Relaxed structures: MnTe

One point defect at a time was put into MnTe: Te vacancy; Te interstitial; N interstitial. The perfect cell has 36 atoms. Its lattice was held, and the atoms relaxed.

A neutral Te vacancy in MnTe (P63/mmc), 36-atom cell, spin-polarized, relaxed in PBE:
{"group": "R3m", "cell": {"a": 12.304, "c": 19.334}, "sites": [["Mn", "9b", 0.2071, 0.4143, 0.7868], ["Mn", "9b", 0.2088, 0.4175, 0.6081], ["Mn", "9b", 0.2153, 0.1076, 0.778], ["Mn", "9b", 0.2187, 0.1093, 0.2769], ["Mn", "9b", 0.221, 0.4421, 0.276], ["Mn", "9b", 0.2211, 0.4421, 0.108], ["Te", "3a", 0, 0, 0.3591], ["Te", "3a", 0, 0, 0.6923], ["Te", "9b", 0.1053, 0.2107, 0.872], ["Te", "9b", 0.109, 0.2181, 0.5225], ["Te", "9b", 0.109, 0.2181, 0.1886], ["Te", "18c", 0.0016, 0.3374, 0.3617]]}

A neutral Te interstitial in MnTe (P63/mmc), 36-atom cell, spin-polarized, relaxed in PBE:
{"group": "R3m", "cell": {"a": 12.304, "c": 19.334}, "sites": [["Mn", "9b", 0.0852, 0.5426, 0.7276], ["Mn", "9b", 0.087, 0.5435, 0.5593], ["Mn", "9b", 0.1003, 0.5502, 0.8897], ["Mn", "9b", 0.1032, 0.2064, 0.3804], ["Mn", "9b", 0.109, 0.5545, 0.2252], ["Mn", "9b", 0.1102, 0.2203, 0.7314], ["Te", "3a", 0, 0, 0.0271], ["Te", "3a", 0, 0, 0.2969], ["Te", "3a", 0, 0, 0.6439], ["Te", "3a", 0, 0, 0.8864], ["Te", "9b", 0.2066, 0.4132, 0.4589], ["Te", "9b", 0.2126, 0.1063, 0.476], ["Te", "9b", 0.2206, 0.4412, 0.8108], ["Te", "18c", 0.0034, 0.3355, 0.64]]}

A neutral N interstitial in MnTe (P63/mmc), 36-atom cell, spin-polarized, relaxed in PBE:
{"group": "R3m", "cell": {"a": 12.304, "c": 19.334}, "sites": [["Mn", "9b", 0.1909, 0.0955, 0.9464], ["Mn", "9b", 0.2135, 0.4271, 0.7752], ["Mn", "9b", 0.2182, 0.1091, 0.6083], ["Mn", "9b", 0.2196, 0.4392, 0.4388], ["Mn", "9b", 0.2197, 0.1098, 0.4427], ["Mn", "9b", 0.2213, 0.4425, 0.9401], ["N", "3a", 0, 0, 0.9621], ["Te", "3a", 0, 0, 0.0693], ["Te", "3a", 0, 0, 0.3571], ["Te", "3a", 0, 0, 0.6916], ["Te", "9b", 0.103, 0.5515, 0.8632], ["Te", "9b", 0.1082, 0.5541, 0.1928], ["Te", "9b", 0.111, 0.5555, 0.52], ["Te", "18c", 0.0014, 0.3307, 0.0228]]}
